Hexagonal Ru9Rh from first principles

The starting structure is that of Ru (P6_3/mmc), with 1/10 of the Ru replaced by Rh in one ordered arrangement.

r2SCAN: meta-GGA DFT (VASP), gave the structure
PET-OMat-S: machine-learned potential, relaxed for itself

Computing times, on virtual CPUs of a shared Intel Xeon server
Method | k-points | One run
r2SCAN (VASP) | 14×14×2 | not given
r2SCAN (GPAW) | 14×14×2 | 4.9 min on 8 CPUs
PET-OMat-S | n/a | under 1 s on 1 CPU
One run is the wall time to compute the 10-atom cell from scratch, at fixed geometry with those k-points, plus any analysis of its bands, orbitals and charges, which differs between methods.

The density of states is a broadened average over interpolated bands, and can be 20% or more from the value at the Fermi level itself.

The crystal is hexagonal, P-6m2 (No. 187), with a = 2.707 Å, c = 21.389 Å. Its sites are Ru 2i (2/3, 1/3, 0.2997), 2g (0, 0, 0.2000), 2i (2/3, 1/3, 0.0995), 1a (0, 0, 0), 2g (0, 0, 0.3980); Rh 1f (2/3, 1/3, 1/2).

At 0 K, PET-OMat-S finds no imaginary vibration at the zone centre.

Method | Formation energy (eV/atom) | Volume per atom (Å³) | Bulk modulus (GPa) | Density of states at E_F (states/eV per atom)
r2SCAN | −0.001 | 13.57 | n/a | 0.83
PET-OMat-S | −0.001 | 13.80 | 289 | n/a

It has no band gap in r2SCAN, and the states at the Fermi level are mainly Ru d.